Crystal record: Ag2CuO2 (R-3m)

This crystal was derived from Ag2NiO2 (R-3m) by replacing Ni by Cu.

The geometry is from PBE (VASP, 520 eV cutoff) under symmetry constraints. Values from the machine-learned potential PET-OMat-S follow a separate relaxation.

Computing times, on virtual CPUs of a shared server
Method | k-points | One run
PBE (VASP) | 14×14×14 | 2.5 min on 2 CPUs
PET-OMat-S | n/a | under 1 s on 1 CPU
One run is the wall time to compute the 5-atom cell from scratch, at fixed geometry with those k-points, plus any analysis of its bands, orbitals and charges, which differs between methods.

The density of states is a broadened average over interpolated bands, and can be 20% or more from the value at the Fermi level itself.

The crystal is trigonal (R-3m). Its primitive cell in extended XYZ format, in Å:
5
Lattice="1.5056 2.6078 0 -1.5056 2.6078 0 0 -1.7385 7.9506" pbc="T T T"
O 0 1.739 6.878
O 0 1.739 1.073
Cu 0 0 0
Ag 0 3.477 2.845
Ag 0 0 5.105

At 0 K, PET-OMat-S finds no imaginary vibration in a supercell of 80 atoms.

Method | Formation energy (eV/atom) | Volume per atom (Å³) | Bulk modulus (GPa) | Density of states at E_F (states/eV per atom)
PBE | −0.224 | 12.49 | n/a | 0.80
PET-OMat-S | n/a | 12.47 | 121 | n/a

It has no band gap in PBE, and the states at the Fermi level are mainly Cu d and O p.